Crystal record: Sr2P (Fd-3m)

The starting structure is a calculated one, made by putting other elements into a structure from the Materials Project or the Crystallography Open Database and relaxing it with the learned potential PET-OMat.

Structure relaxed by r2SCAN in our DFT code. Also run on that structure: the hybrid HSE06 (our DFT code). Relaxed separately: PBEsol (our DFT code) and the machine-learned potential MACE-MPA-0.

Computing times, on virtual CPUs of a shared AMD EPYC server
Method | k-points | One run
r2SCAN (our DFT code) | 5×5×5 | 45 s on 1 CPU
r2SCAN (VASP) | 5×5×5 | not given
PBEsol (our DFT code) | 5×5×5 | 25 s on 1 CPU
r2SCAN+SOC (our DFT code) | 5×5×5 | 48 s on 2 CPUs
MS-B86bl (VASP) | 5×5×5 | not given
HSE06 (our DFT code) | 5×5×5 | 47 s on 8 CPUs
MACE-MPA-0 | n/a | under 1 s on 1 CPU
One run is the wall time to compute the 12-atom cell from scratch, at fixed geometry with those k-points, plus any analysis of its bands, orbitals and charges, which differs between methods.

The formation energy's elemental references include orthorhombic P. HSE06 tends to make a metal's bands too wide and its moments too large, so a GGA is often nearer to measurement. The density of states is a broadened average over interpolated bands, and can be 20% or more from the value at the Fermi level itself.

{"space_group": "Fd-3m (No. 227, origin choice 1)", "abc_angstrom": [12.648, 12.648, 12.648], "angles": [90, 90, 90], "sites": [["P", "16c", 0.125, 0.125, 0.125], ["Sr", "32e", 0.1371, 0.1371, 0.3629]]}

Property | r2SCAN | HSE06 | PBEsol | MACE-MPA-0
Formation energy (eV/atom) | −1.043 | n/a | −0.874 | −0.861
Volume per atom (Å³) | 42.15 | n/a | 40.23 | 41.28
Bulk modulus (GPa) | n/a | n/a | 20 | 21
Density of states within 0.4 eV of E_F (states/eV per atom) | 0.43 | 0.36 | 0.49 | n/a
Shear modulus (GPa) | n/a | n/a | 10 | 12
Debye temperature from elasticity (K) | n/a | n/a | 184 | 197
Highest phonon at Γ (cm⁻¹) | n/a | n/a | 263 | 239

It has no band gap in r2SCAN, and the states at the Fermi level are mainly Sr d and Sr p. It has none in HSE06 either.

At 0 K, PBEsol finds no imaginary vibration at the zone centre.